Relaxed structures: Mg3Y2

One point defect at a time was put into Mg3Y2: Mg vacancy (site 3 of 4); Mg vacancy (site 4 of 4); Y vacancy (8-fold site). The perfect cell has 40 atoms. Its lattice was held, and the atoms relaxed.

Mg3Y2 (P4/mmm), relaxed in PBEsol:
{"group": "P4/mmm", "cell": {"a": 3.727, "c": 18.551}, "sites": [["Mg", "1a", 0, 0, 0], ["Mg", "1d", 0.5, 0.5, 0.5], ["Mg", "2h", 0.5, 0.5, 0.0906], ["Mg", "2h", 0.5, 0.5, 0.297], ["Y", "2g", 0, 0, 0.1972], ["Y", "2g", 0, 0, 0.3976]]}

A neutral Mg vacancy (site 3 of 4) in Mg3Y2 (P4/mmm), 40-atom cell, relaxed in r2SCAN (doubtful: the result may have an error that comes from the set-up or the analysis):
{"group": "I4mm", "cell": {"a": 7.531, "c": 37.633}, "sites": [["Mg", "2a", 0, 0, 0.0002], ["Mg", "2a", 0, 0, 0.1025], ["Mg", "2a", 0, 0, 0.2031], ["Mg", "2a", 0, 0, 0.3984], ["Mg", "2a", 0, 0, 0.4994], ["Mg", "2a", 0, 0, 0.6019], ["Mg", "2a", 0, 0, 0.7072], ["Mg", "2a", 0, 0, 0.794], ["Mg", "2a", 0, 0, 0.896], ["Mg", "4b", 0, 0.5, 0.102], ["Mg", "4b", 0, 0.5, 0.2065], ["Mg", "4b", 0, 0.5, 0.2939], ["Mg", "4b", 0, 0.5, 0.3972], ["Mg", "4b", 0, 0.5, 0.4998], ["Mg", "8c", 0.239, 0.239, 0.2517], ["Y", "8c", 0.246, 0.246, 0.3469], ["Y", "8c", 0.2478, 0.2478, 0.9481], ["Y", "8c", 0.2482, 0.2482, 0.6527], ["Y", "8c", 0.2495, 0.2495, 0.5514]]}

A neutral Mg vacancy (site 3 of 4) in Mg3Y2 (P4/mmm), 40-atom cell, relaxed in PBEsol (doubtful: the result may have an error that comes from the set-up or the analysis):
{"group": "I4mm", "cell": {"a": 7.453, "c": 37.102}, "sites": [["Mg", "2a", 0, 0, 0.0003], ["Mg", "2a", 0, 0, 0.1021], ["Mg", "2a", 0, 0, 0.2017], ["Mg", "2a", 0, 0, 0.3994], ["Mg", "2a", 0, 0, 0.499], ["Mg", "2a", 0, 0, 0.6014], ["Mg", "2a", 0, 0, 0.7067], ["Mg", "2a", 0, 0, 0.7948], ["Mg", "2a", 0, 0, 0.8961], ["Mg", "4b", 0, 0.5, 0.1017], ["Mg", "4b", 0, 0.5, 0.2055], ["Mg", "4b", 0, 0.5, 0.2951], ["Mg", "4b", 0, 0.5, 0.3974], ["Mg", "4b", 0, 0.5, 0.4997], ["Mg", "8c", 0.2352, 0.2352, 0.2524], ["Y", "8c", 0.2458, 0.2458, 0.3474], ["Y", "8c", 0.247, 0.247, 0.9482], ["Y", "8c", 0.2479, 0.2479, 0.6519], ["Y", "8c", 0.2496, 0.2496, 0.5511]]}

A neutral Mg vacancy (site 4 of 4) in Mg3Y2 (P4/mmm), 40-atom cell, relaxed in r2SCAN:
{"group": "I4mm", "cell": {"a": 7.531, "c": 37.633}, "sites": [["Mg", "2a", 0, 0, 0.102], ["Mg", "2a", 0, 0, 0.2057], ["Mg", "2a", 0, 0, 0.2934], ["Mg", "2a", 0, 0, 0.5021], ["Mg", "2a", 0, 0, 0.6003], ["Mg", "2a", 0, 0, 0.7062], ["Mg", "2a", 0, 0, 0.7966], ["Mg", "2a", 0, 0, 0.8979], ["Mg", "2a", 0, 0, 0.9977], ["Mg", "4b", 0, 0.5, 0.1014], ["Mg", "4b", 0, 0.5, 0.2058], ["Mg", "4b", 0, 0.5, 0.2954], ["Mg", "4b", 0, 0.5, 0.3983], ["Mg", "4b", 0, 0.5, 0.499], ["Mg", "8c", 0.2487, 0.2487, 0.7506], ["Y", "8c", 0.2429, 0.2429, 0.3492], ["Y", "8c", 0.2451, 0.2451, 0.4476], ["Y", "8c", 0.2472, 0.2472, 0.0508], ["Y", "8c", 0.2488, 0.2488, 0.6518]]}

A neutral Mg vacancy (site 4 of 4) in Mg3Y2 (P4/mmm), 40-atom cell, relaxed in PBEsol:
{"group": "I4mm", "cell": {"a": 7.453, "c": 37.102}, "sites": [["Mg", "2a", 0, 0, 0.1018], ["Mg", "2a", 0, 0, 0.2048], ["Mg", "2a", 0, 0, 0.2941], ["Mg", "2a", 0, 0, 0.5019], ["Mg", "2a", 0, 0, 0.6001], ["Mg", "2a", 0, 0, 0.7051], ["Mg", "2a", 0, 0, 0.7981], ["Mg", "2a", 0, 0, 0.8978], ["Mg", "2a", 0, 0, 0.9976], ["Mg", "4b", 0, 0.5, 0.1011], ["Mg", "4b", 0, 0.5, 0.2048], ["Mg", "4b", 0, 0.5, 0.2966], ["Mg", "4b", 0, 0.5, 0.3985], ["Mg", "4b", 0, 0.5, 0.4989], ["Mg", "8c", 0.2478, 0.2478, 0.7507], ["Y", "8c", 0.2423, 0.2423, 0.3498], ["Y", "8c", 0.2454, 0.2454, 0.4477], ["Y", "8c", 0.2472, 0.2472, 0.0505], ["Y", "8c", 0.2489, 0.2489, 0.6513]]}

A neutral Y vacancy (8-fold site) in Mg3Y2 (P4/mmm), 40-atom cell, relaxed in r2SCAN:
{"group": "I4mm", "cell": {"a": 7.531, "c": 37.633}, "sites": [["Mg", "2a", 0, 0, 0.0007], ["Mg", "2a", 0, 0, 0.4981], ["Mg", "4b", 0, 0.5, 0], ["Mg", "8c", 0.2291, 0.2291, 0.1511], ["Mg", "8c", 0.234, 0.234, 0.2479], ["Mg", "8c", 0.2415, 0.2415, 0.5444], ["Mg", "8c", 0.2451, 0.2451, 0.8513], ["Mg", "8c", 0.2487, 0.2487, 0.9555], ["Y", "2a", 0, 0, 0.0941], ["Y", "2a", 0, 0, 0.3043], ["Y", "2a", 0, 0, 0.4011], ["Y", "2a", 0, 0, 0.6026], ["Y", "2a", 0, 0, 0.6986], ["Y", "2a", 0, 0, 0.7982], ["Y", "2a", 0, 0, 0.9016], ["Y", "4b", 0, 0.5, 0.0996], ["Y", "4b", 0, 0.5, 0.1987], ["Y", "4b", 0, 0.5, 0.3006], ["Y", "4b", 0, 0.5, 0.4015]]}

A neutral Y vacancy (8-fold site) in Mg3Y2 (P4/mmm), 40-atom cell, relaxed in PBEsol:
{"group": "I4mm", "cell": {"a": 7.453, "c": 37.102}, "sites": [["Mg", "2a", 0, 0, 0.001], ["Mg", "2a", 0, 0, 0.4979], ["Mg", "4b", 0, 0.5, 0.0001], ["Mg", "8c", 0.2286, 0.2286, 0.1515], ["Mg", "8c", 0.2328, 0.2328, 0.2477], ["Mg", "8c", 0.2409, 0.2409, 0.5456], ["Mg", "8c", 0.2451, 0.2451, 0.851], ["Mg", "8c", 0.2483, 0.2483, 0.9545], ["Y", "2a", 0, 0, 0.0945], ["Y", "2a", 0, 0, 0.3043], ["Y", "2a", 0, 0, 0.4005], ["Y", "2a", 0, 0, 0.6034], ["Y", "2a", 0, 0, 0.699], ["Y", "2a", 0, 0, 0.7977], ["Y", "2a", 0, 0, 0.901], ["Y", "4b", 0, 0.5, 0.1001], ["Y", "4b", 0, 0.5, 0.199], ["Y", "4b", 0, 0.5, 0.3002], ["Y", "4b", 0, 0.5, 0.401]]}
